Tetragonal Ta2Ru2Al from first principles

Ta2Ru2Al was built from Ta2Co2Al (P4/mbm) by replacing Co by Ru.

Method
r2SCAN: meta-GGA DFT (VASP), gave the structure
PBEsol: plane-wave DFT (Quantum ESPRESSO), relaxed for itself
MACE-MPA-0: machine-learned potential, relaxed for itself

Computing times, on virtual CPUs of a shared AMD EPYC server
Method | k-points | One run
r2SCAN (VASP) | 4×4×10 | not given
PBEsol (Quantum ESPRESSO) | 4×4×10 | 2.1 min on 8 CPUs
TASK (VASP) | 4×4×10 | not given
MACE-MPA-0 | n/a | under 1 s on 1 CPU
One run is the wall time to compute the 10-atom cell from scratch, at fixed geometry with those k-points, plus any analysis of its bands, orbitals and charges, which differs between methods.

A machine-learned potential finds that this structure, once disturbed, distorts and gains at least 173 meV per atom. The density of states is a broadened average over interpolated bands, and can be 20% or more from the value at the Fermi level itself.

Properties
Property | Method and value
Formation energy (eV/atom) | r2SCAN gives −0.238, PBEsol gives −0.178, MACE-MPA-0 gives −0.251
Volume per atom (Å³) | r2SCAN gives 16.48, PBEsol gives 16.19, MACE-MPA-0 gives 16.52
Density of states at E_F (states/eV per atom) | r2SCAN gives 0.67, PBEsol gives 0.71

It has no band gap in r2SCAN, and the states at the Fermi level are mainly Ru d and Ta d.

Stability
At 0 K, MACE-MPA-0 finds it unstable, with imaginary vibration at the zone centre (down to 44i cm⁻¹).

Structure
{"space_group": "P4/mbm (No. 127)", "abc_angstrom": [7.339, 7.339, 3.06], "angles": [90, 90, 90], "sites": [["Al", "2b", 0, 0, 0.5], ["Ru", "4h", 0.1363, 0.3637, 0.5], ["Ta", "4g", 0.3371, 0.1629, 0]]}